Relaxed structures: Ba6FeCoC8

In Ba6FeCoC8, every Ba atom was replaced by Mg, Sr, La or Eu. Each began in the structure of Ba6FeCoC8, and the atoms and the lattice relaxed within its symmetry.

Ba6FeCoC8 (P-1), spin-polarized, relaxed in r2SCAN:
{"group": "P-1", "cell": {"a": 6.45, "b": 6.452, "c": 8.728, "alpha": 90.96, "beta": 106.02, "gamma": 101.97}, "sites": [["Ba", "1a", 0, 0, 0], ["Ba", "1e", 0.5, 0.5, 0], ["Ba", "2i", 0.0579, 0.7709, 0.6564], ["Ba", "2i", 0.4425, 0.7303, 0.3435], ["C", "2i", 0.0301, 0.3776, 0.8156], ["C", "2i", 0.0597, 0.2862, 0.6917], ["C", "2i", 0.4431, 0.2104, 0.306], ["C", "2i", 0.47, 0.1207, 0.1812], ["Co", "1d", 0.5, 0, 0], ["Fe", "1c", 0, 0.5, 0]]}

Ba6FeCoC8 (P-1), spin-polarized, relaxed in HSE06 (doubtful):
{"group": "P-1", "cell": {"a": 6.524, "b": 6.535, "c": 8.686, "alpha": 90.31, "beta": 106.67, "gamma": 102.45}, "sites": [["Ba", "1a", 0, 0, 0], ["Ba", "1e", 0.5, 0.5, 0], ["Ba", "2i", 0.0599, 0.7689, 0.6571], ["Ba", "2i", 0.4401, 0.7321, 0.3436], ["C", "2i", 0.032, 0.3759, 0.8151], ["C", "2i", 0.0625, 0.2859, 0.6934], ["C", "2i", 0.4425, 0.2098, 0.3045], ["C", "2i", 0.4689, 0.1213, 0.181], ["Co", "1d", 0.5, 0, 0], ["Fe", "1c", 0, 0.5, 0]]}

Mg6FeCoC8 (P-1), spin-polarized, unstable to distortion according to a learned potential, relaxed in r2SCAN:
{"group": "P-1", "cell": {"a": 5.594, "b": 5.594, "c": 6.869, "alpha": 65.98, "beta": 82.5, "gamma": 71.35}, "sites": [["C", "2i", 0.1426, 0.5427, 0.2013], ["C", "2i", 0.2359, 0.8973, 0.6799], ["C", "2i", 0.2682, 0.6161, 0.3052], ["C", "2i", 0.3584, 0.9653, 0.788], ["Co", "1c", 0, 0.5, 0], ["Fe", "1d", 0.5, 0, 0], ["Mg", "1a", 0, 0, 0], ["Mg", "1e", 0.5, 0.5, 0], ["Mg", "2i", 0.2124, 0.0526, 0.3335], ["Mg", "2i", 0.2818, 0.4574, 0.6607]]}

Mg6FeCoC8 (P-1), spin-polarized, unstable to distortion according to a learned potential, relaxed in HSE06 (doubtful):
{"group": "P-1", "cell": {"a": 5.641, "b": 5.642, "c": 6.811, "alpha": 82.8, "beta": 66.01, "gamma": 71.43}, "sites": [["C", "2i", 0.082, 0.7336, 0.3157], ["C", "2i", 0.2477, 0.6465, 0.7984], ["C", "2i", 0.2517, 0.8588, 0.2183], ["C", "2i", 0.4262, 0.7757, 0.7044], ["Co", "1d", 0.5, 0, 0], ["Fe", "1c", 0, 0.5, 0], ["Mg", "1a", 0, 0, 0], ["Mg", "1e", 0.5, 0.5, 0], ["Mg", "2i", 0.1183, 0.2818, 0.3347], ["Mg", "2i", 0.3931, 0.2173, 0.654]]}

Sr6FeCoC8 (P-1), spin-polarized, relaxed in r2SCAN (doubtful):
{"group": "P-1", "cell": {"a": 6.157, "b": 6.158, "c": 8.292, "alpha": 89.3, "beta": 72.6, "gamma": 76.87}, "sites": [["C", "2i", 0.0358, 0.6291, 0.1868], ["C", "2i", 0.0727, 0.7284, 0.3115], ["C", "2i", 0.4312, 0.7761, 0.6897], ["C", "2i", 0.4654, 0.873, 0.8156], ["Co", "1d", 0.5, 0, 0], ["Fe", "1c", 0, 0.5, 0], ["Sr", "1a", 0, 0, 0], ["Sr", "1e", 0.5, 0.5, 0], ["Sr", "2i", 0.0614, 0.2323, 0.3437], ["Sr", "2i", 0.4391, 0.2662, 0.6565]]}

Sr6FeCoC8 (P-1), spin-polarized, relaxed in HSE06 (doubtful):
{"group": "P-1", "cell": {"a": 6.273, "b": 6.28, "c": 8.182, "alpha": 88.13, "beta": 70.91, "gamma": 76.78}, "sites": [["C", "2i", 0.037, 0.6301, 0.1873], ["C", "2i", 0.0831, 0.7337, 0.3035], ["C", "2i", 0.4249, 0.7728, 0.696], ["C", "2i", 0.4627, 0.871, 0.8169], ["Co", "1d", 0.5, 0, 0], ["Fe", "1c", 0, 0.5, 0], ["Sr", "1a", 0, 0, 0], ["Sr", "1e", 0.5, 0.5, 0], ["Sr", "2i", 0.0631, 0.2342, 0.3436], ["Sr", "2i", 0.4369, 0.2647, 0.6573]]}

La6FeCoC8 (P-1), relaxed in r2SCAN:
{"group": "P-1", "cell": {"a": 5.784, "b": 5.792, "c": 8.511, "alpha": 104.76, "beta": 92.48, "gamma": 97.51}, "sites": [["C", "2i", 0.124, 0.4712, 0.1906], ["C", "2i", 0.2166, 0.4482, 0.3307], ["C", "2i", 0.2801, 0.0551, 0.6682], ["C", "2i", 0.3735, 0.0315, 0.8092], ["Co", "1c", 0, 0.5, 0], ["Fe", "1d", 0.5, 0, 0], ["La", "1a", 0, 0, 0], ["La", "1e", 0.5, 0.5, 0], ["La", "2i", 0.2304, 0.9464, 0.3506], ["La", "2i", 0.2717, 0.5567, 0.6501]]}

La6FeCoC8 (P-1), relaxed in HSE06:
{"group": "P-1", "cell": {"a": 5.756, "b": 5.763, "c": 8.509, "alpha": 104.86, "beta": 92.34, "gamma": 97.49}, "sites": [["C", "2i", 0.1248, 0.47, 0.1896], ["C", "2i", 0.2175, 0.446, 0.3286], ["C", "2i", 0.2801, 0.056, 0.6697], ["C", "2i", 0.373, 0.0328, 0.8108], ["Co", "1c", 0, 0.5, 0], ["Fe", "1d", 0.5, 0, 0], ["La", "1a", 0, 0, 0], ["La", "1e", 0.5, 0.5, 0], ["La", "2i", 0.2319, 0.9458, 0.3524], ["La", "2i", 0.2704, 0.5575, 0.6491]]}

Eu6FeCoC8 (P-1), spin-polarized, relaxed in r2SCAN:
{"group": "P-1", "cell": {"a": 5.767, "b": 5.77, "c": 8.411, "alpha": 105.45, "beta": 91.43, "gamma": 98.84}, "sites": [["C", "2i", 0.1277, 0.4668, 0.1893], ["C", "2i", 0.2213, 0.4413, 0.3259], ["C", "2i", 0.2793, 0.0545, 0.6685], ["C", "2i", 0.3693, 0.0346, 0.8082], ["Co", "1c", 0, 0.5, 0], ["Eu", "1a", 0, 0, 0], ["Eu", "1e", 0.5, 0.5, 0], ["Eu", "2i", 0.2302, 0.9439, 0.3487], ["Eu", "2i", 0.269, 0.556, 0.65], ["Fe", "1d", 0.5, 0, 0]]}

Sr6FeCoC8 (P-1), held on the lattice of Ba6FeCoC8, spin-polarized, relaxed in PBEsol:
{"group": "P-1", "cell": {"a": 6.223, "b": 6.232, "c": 8.72, "alpha": 91.55, "beta": 105.15, "gamma": 100.76}, "sites": [["C", "2i", 0.0314, 0.3756, 0.814], ["C", "2i", 0.0469, 0.292, 0.678], ["C", "2i", 0.4521, 0.2063, 0.3182], ["C", "2i", 0.4701, 0.1218, 0.1837], ["Co", "1d", 0.5, 0, 0], ["Fe", "1c", 0, 0.5, 0], ["Sr", "1a", 0, 0, 0], ["Sr", "1e", 0.5, 0.5, 0], ["Sr", "2i", 0.0702, 0.7551, 0.6534], ["Sr", "2i", 0.4281, 0.745, 0.3466]]}

Sr6FeCoC8 (P-1), held on the lattice of Ba6FeCoC8, spin-polarized, relaxed in r2SCAN:
{"group": "P-1", "cell": {"a": 6.45, "b": 6.451, "c": 8.73, "alpha": 106.04, "beta": 90.96, "gamma": 101.97}, "sites": [["C", "2i", 0.1208, 0.4705, 0.1826], ["C", "2i", 0.1996, 0.4586, 0.3175], ["C", "2i", 0.2984, 0.0403, 0.6786], ["C", "2i", 0.3775, 0.03, 0.8152], ["Co", "1c", 0, 0.5, 0], ["Fe", "1d", 0.5, 0, 0], ["Sr", "1a", 0, 0, 0], ["Sr", "1e", 0.5, 0.5, 0], ["Sr", "2i", 0.2488, 0.5789, 0.6531], ["Sr", "2i", 0.2514, 0.9235, 0.3478]]}

Sr6FeCoC8 (P-1), held on the lattice of Ba6FeCoC8, spin-polarized, relaxed in HSE06:
{"group": "P-1", "cell": {"a": 6.527, "b": 6.534, "c": 8.687, "alpha": 90.32, "beta": 106.71, "gamma": 102.47}, "sites": [["C", "2i", 0.0308, 0.3759, 0.8123], ["C", "2i", 0.0341, 0.3044, 0.6729], ["C", "2i", 0.4592, 0.1953, 0.3179], ["C", "2i", 0.4685, 0.1205, 0.1826], ["Co", "1d", 0.5, 0, 0], ["Fe", "1c", 0, 0.5, 0], ["Sr", "1a", 0, 0, 0], ["Sr", "1e", 0.5, 0.5, 0], ["Sr", "2i", 0.0786, 0.75, 0.6506], ["Sr", "2i", 0.4211, 0.753, 0.3511]]}
